Relaxed structures: BeO

One point defect at a time was put into BeO: Be vacancy; O vacancy; F interstitial. The perfect cell has 36 atoms. Its lattice was held, and the atoms relaxed.

A neutral F interstitial in BeO (P63mc), 36-atom cell, spin-polarized, relaxed in PBEsol (Quantum ESPRESSO):
37
Lattice="0 -4.6692 -4.3771 4.0436 2.3346 -4.3771 4.0436 -2.3346 4.3771" pbc="T T T"
O 2.696 -3.103 -7.115
O 4.051 -0.758 -7.101
O 5.148 -3.026 -6.33
O 1.343 -3.843 -5.027
O 4.054 0.796 -4.986
O 2.727 -1.556 -4.902
O 3.955 -3.954 -4.784
O 6.792 -3.896 -4.844
O 5.417 -1.439 -4.783
Be 2.649 -3.137 -4.363
Be 5.397 -3.097 -4.388
Be 4.062 -0.714 -4.365
O 4.077 -5.454 -2.714
O 2.659 -3.16 -2.74
O 5.394 -3.092 -2.714
O 1.368 -0.775 -2.731
O 4.068 -0.721 -2.748
O 6.757 -0.73 -2.722
Be 2.768 -1.602 -2.338
Be 4.051 -3.898 -2.201
Be 6.749 -3.882 -2.193
Be 5.41 -1.527 -2.203
Be 3.901 0.735 -2.06
Be 1.308 -3.788 -2.04
O 2.863 -1.658 -0.784
O 4.072 -3.903 -0.534
O 5.438 -1.545 -0.541
Be 1.422 -0.789 -0.537
Be 4.075 -5.455 -0.002
Be 2.752 -3.082 -0.007
Be 5.416 -3.108 -0.033
Be 4.058 -0.829 0.001
Be 6.782 -0.765 -0.001
F 1.955 -0.824 0.85
Be 4.016 -3.88 2.129
Be 5.395 -1.505 2.121
Be 2.695 -1.527 2.241
